Relaxed structures: LiSnCl3

In LiSnCl3, one Li atom in 6 was replaced by Mg or Hg. All runs used one cell of 30 atoms, in which the atoms and the lattice relaxed.

Mg substituting for Li in LiSnCl3 (R3c), 1 in 6, spin-polarized, relaxed in PBE (VASP):
30
Lattice="-3.5057 -6.072 0 3.5057 -6.072 0 0 0 18.6105" pbc="T T T"
Sn 0 0 0.008
Cl -1.385 -9.588 1.353
Cl 1.985 -8.55 1.353
Cl -0.6 -6.15 1.353
Li 0 -4.048 2.492
Sn 0 -8.096 3.089
Cl 1.45 -5.603 4.402
Cl -2.072 -4.526 4.402
Cl 0.622 -2.015 4.402
Mg 0 0 5.885
Sn 0 -4.048 6.236
Cl -0.777 -10.227 7.309
Cl 2.234 -7.704 7.309
Cl -1.457 -6.357 7.309
Li 0 -8.096 7.798
Cl 1.412 -9.622 10.742
Cl -2.028 -8.556 10.742
Cl 0.616 -6.11 10.742
Sn 0 0 10.652
Li 0 -4.048 12.064
Sn 0 -8.096 12.442
Cl -1.349 -5.569 13.843
Cl 1.992 -4.456 13.843
Cl -0.643 -2.119 13.843
Li 0 0 15.008
Sn 0 -4.048 15.595
Cl 0.605 -10.2 16.899
Cl -2.125 -7.568 16.899
Cl 1.519 -6.52 16.899
Li 0 -8.096 18.117

Hg substituting for Li in LiSnCl3 (R3c), 1 in 6, relaxed in PBE (VASP):
30
Lattice="-3.6721 -6.3301 0.3312 3.2467 -6.0845 0.0417 -0.7947 -0.5909 20.1396" pbc="T T T"
Cl 1.493 -8.302 1.225
Cl -1.081 -6.061 1.289
Cl -1.847 -9.664 1.765
Li -0.374 -3.948 2.205
Sn -0.257 -8.005 3.17
Cl -1.608 -3.8 4.265
Cl 1.431 -5.746 4.416
Cl -2.252 -8.427 5.878
Sn 0.333 -4.333 6.151
Hg -1.832 -5.935 7.22
Cl -1.269 -11.287 8.276
Cl 1.453 -8.805 8.839
Cl -2.094 -7.691 9.474
Li -0.578 -9.528 9.836
Sn -0.696 -1.045 10.379
Cl 0.275 -2.977 11.948
Cl 0.058 -10.343 12.087
Cl -0.282 -6.773 12.369
Li -0.999 -4.629 13.303
Sn -1.059 -8.699 13.861
Cl -1.715 -2.598 15.067
Cl 0.854 -4.9 15.245
Cl -2.483 -6.153 15.353
Li 2.355 -6.592 16.255
Sn -1.089 -4.573 16.945
Cl 0.202 -6.9 18.221
Cl -3.365 -8.146 18.466
Cl -0.761 -10.75 18.604
Li -1.151 -8.452 19.566
Sn -1.374 -12.664 20.262
